Relaxed structures: Bi2Se2Te

Films of Bi2Se2Te were cut with (010) or (100) faces. Each has the bulk's composition, and bare surfaces. Indices refer to the conventional cell of the ordered crystal (Immm). The in-plane lattice was held at the bulk's, and all atoms relaxed.

Bi2Se2Te (Immm), relaxed in HSE06:
{"group": "Immm", "cell": {"a": 4.283, "b": 5.811, "c": 13.879}, "sites": [["Bi", "4i", 0, 0, 0.163], ["Se", "4j", 0, 0.5, 0.1949], ["Te", "2b", 0, 0.5, 0.5]]}

Bi2Se2Te (Immm), relaxed in PBEsol:
{"group": "Immm", "cell": {"a": 4.246, "b": 5.826, "c": 13.466}, "sites": [["Bi", "4i", 0, 0, 0.1671], ["Se", "4j", 0, 0.5, 0.1848], ["Te", "2b", 0, 0.5, 0.5]]}

Bi2Se2Te (Immm), relaxed in r2SCAN+rVV10:
{"group": "Immm", "cell": {"a": 4.269, "b": 5.844, "c": 13.371}, "sites": [["Bi", "4i", 0, 0, 0.1683], ["Se", "4j", 0, 0.5, 0.1819], ["Te", "2b", 0, 0.5, 0.5]]}

The (010) surface of Bi2Se2Te (Immm), 8.7 Å film, relaxed in HSE06:
15
Lattice="13.8816 0 0 0 4.283 0 0 0 18.817" pbc="T T F"
Te 6.941 0 6.215
Se 2.758 0 6.532
Se 11.124 0 6.532
Bi 4.637 2.142 6.638
Bi 9.245 2.142 6.638
Bi 2.26 0 9.408
Bi 11.621 0 9.408
Te 0 2.142 9.408
Se 4.311 2.142 9.408
Se 9.571 2.142 9.408
Bi 4.637 2.142 12.179
Bi 9.245 2.142 12.179
Se 2.758 0 12.285
Se 11.124 0 12.285
Te 6.941 0 12.602

The (010) surface of Bi2Se2Te (Immm), 8.7 Å film, relaxed in PBEsol:
15
Lattice="13.4619 0 0 0 4.2463 0 0 0 18.817" pbc="T T F"
Te 6.731 0 5.994
Se 2.587 0 6.524
Se 10.875 0 6.524
Bi 4.476 2.123 6.608
Bi 8.986 2.123 6.608
Bi 2.256 0 9.408
Bi 11.206 0 9.408
Te 0 2.123 9.408
Se 4.34 2.123 9.408
Se 9.122 2.123 9.408
Bi 4.476 2.123 12.209
Bi 8.986 2.123 12.209
Se 2.587 0 12.293
Se 10.875 0 12.293
Te 6.731 0 12.823

The (010) surface of Bi2Se2Te (Immm), 8.7 Å film, relaxed in r2SCAN:
15
Lattice="13.8057 0 0 0 4.2963 0 0 0 18.817" pbc="T T F"
Te 6.903 0 6.157
Se 2.707 0 6.515
Se 11.099 0 6.515
Bi 4.596 2.148 6.616
Bi 9.209 2.148 6.616
Bi 2.267 0 9.408
Bi 11.538 0 9.408
Te 0 2.148 9.408
Se 4.346 2.148 9.408
Se 9.46 2.148 9.408
Bi 4.596 2.148 12.201
Bi 9.209 2.148 12.201
Se 2.707 0 12.302
Se 11.099 0 12.302
Te 6.903 0 12.66

The (010) surface of Bi2Se2Te (Immm), 8.7 Å film, relaxed in r2SCAN+rVV10:
15
Lattice="13.3723 0 0 0 4.269 0 0 0 18.817" pbc="T T F"
Te 6.686 0 6.026
Se 2.52 0 6.515
Se 10.852 0 6.515
Bi 4.412 2.134 6.6
Bi 8.961 2.134 6.6
Bi 2.252 0 9.408
Bi 11.121 0 9.408
Te 0 2.134 9.408
Se 4.365 2.134 9.408
Se 9.007 2.134 9.408
Bi 4.412 2.134 12.217
Bi 8.961 2.134 12.217
Se 2.52 0 12.302
Se 10.852 0 12.302
Te 6.686 0 12.791

The (100) surface of Bi2Se2Te (Immm), 10.6 Å film, relaxed in HSE06:
25
Lattice="13.8816 0 0 0 5.8107 0 0 0 21.4836" pbc="T T F"
Se 4.069 0 6.293
Se 9.813 0 6.293
Te 0 0 6.449
Bi 4.604 2.905 6.624
Bi 9.277 2.905 6.624
Bi 2.154 0 8.397
Bi 11.727 0 8.397
Te 6.941 2.905 8.403
Se 2.735 2.905 8.586
Se 11.146 2.905 8.586
Te 0 0 10.742
Se 4.313 0 10.742
Se 9.569 0 10.742
Bi 4.555 2.905 10.742
Bi 9.327 2.905 10.742
Se 2.735 2.905 12.897
Se 11.146 2.905 12.897
Bi 2.154 0 13.087
Bi 11.727 0 13.087
Te 6.941 2.905 13.081
Bi 4.604 2.905 14.86
Bi 9.277 2.905 14.86
Te 0 0 15.035
Se 4.069 0 15.191
Se 9.813 0 15.191

The (100) surface of Bi2Se2Te (Immm), 10.6 Å film, relaxed in PBEsol:
25
Lattice="13.4619 0 0 0 5.8263 0 0 0 21.4836" pbc="T T F"
Se 4.022 0 6.305
Se 9.44 0 6.305
Te 0 0 6.461
Bi 4.464 2.913 6.677
Bi 8.998 2.913 6.677
Bi 2.141 0 8.429
Bi 11.321 0 8.429
Se 2.507 2.913 8.572
Te 6.731 2.913 8.557
Se 10.955 2.913 8.572
Te 0 0 10.742
Se 4.245 0 10.742
Se 9.217 0 10.742
Bi 4.342 2.913 10.742
Bi 9.12 2.913 10.742
Se 2.507 2.913 12.912
Te 6.731 2.913 12.927
Se 10.955 2.913 12.912
Bi 2.141 0 13.055
Bi 11.321 0 13.055
Bi 4.464 2.913 14.807
Bi 8.998 2.913 14.807
Te 0 0 15.022
Se 4.022 0 15.179
Se 9.44 0 15.179

The (100) surface of Bi2Se2Te (Immm), 10.6 Å film, relaxed in r2SCAN+rVV10:
25
Lattice="13.3723 0 0 0 5.8441 0 0 0 21.4836" pbc="T T F"
Se 4.034 0 6.292
Se 9.338 0 6.292
Te 0 0 6.423
Bi 4.439 2.922 6.638
Bi 8.933 2.922 6.638
Bi 2.135 0 8.4
Bi 11.237 0 8.4
Se 2.48 2.922 8.548
Te 6.686 2.922 8.523
Se 10.892 2.922 8.548
Te 0 0 10.742
Se 4.281 0 10.742
Se 9.091 0 10.742
Bi 4.284 2.922 10.742
Bi 9.088 2.922 10.742
Se 2.48 2.922 12.936
Se 10.892 2.922 12.936
Te 6.686 2.922 12.96
Bi 2.135 0 13.084
Bi 11.237 0 13.084
Bi 4.439 2.922 14.846
Bi 8.933 2.922 14.846
Te 0 0 15.061
Se 4.034 0 15.192
Se 9.338 0 15.192
